Relaxed structures: HfZrO4

Biaxial strain was applied to HfZrO4 in the (001) plane. Positive strain is tensile. The atoms and the rest of the lattice relaxed, so that the only stress is the imposed one.

HfZrO4 (P-4m2), relaxed in PBE (Quantum ESPRESSO):
{"group": "P-4m2", "cell": {"a": 3.612, "c": 5.262}, "sites": [["Hf", "1c", 0.5, 0.5, 0.5], ["O", "2g", 0, 0.5, 0.1957], ["O", "2g", 0, 0.5, 0.6934], ["Zr", "1a", 0, 0, 0]]}

HfZrO4 (P-4m2), +1.2% biaxial strain in the (001) plane, relaxed in PBE (Quantum ESPRESSO):
{"group": "P-4m2", "cell": {"a": 3.655, "c": 5.237}, "sites": [["Hf", "1c", 0.5, 0.5, 0.5], ["O", "2g", 0, 0.5, 0.1938], ["O", "2g", 0, 0.5, 0.6915], ["Zr", "1a", 0, 0, 0]]}

HfZrO4 (P-4m2), +2.4% biaxial strain in the (001) plane, relaxed in PBE (Quantum ESPRESSO):
{"group": "P-4m2", "cell": {"a": 3.698, "c": 5.217}, "sites": [["Hf", "1c", 0.5, 0.5, 0.5], ["O", "2g", 0, 0.5, 0.1915], ["O", "2g", 0, 0.5, 0.6893], ["Zr", "1a", 0, 0, 0]]}

HfZrO4 (P-4m2), +3.6% biaxial strain in the (001) plane, relaxed in PBE (Quantum ESPRESSO):
{"group": "P-4m2", "cell": {"a": 3.742, "c": 5.198}, "sites": [["Hf", "1c", 0.5, 0.5, 0.5], ["O", "2g", 0, 0.5, 0.1892], ["O", "2g", 0, 0.5, 0.687], ["Zr", "1a", 0, 0, 0]]}

HfZrO4 (P-4m2), +3.6% biaxial strain in the (001) plane, other dimensions held, relaxed in PBE (Quantum ESPRESSO):
{"group": "P-4m2", "cell": {"a": 3.742, "c": 5.262}, "sites": [["Hf", "1c", 0.5, 0.5, 0.5], ["O", "2g", 0, 0.5, 0.1853], ["O", "2g", 0, 0.5, 0.6831], ["Zr", "1a", 0, 0, 0]]}
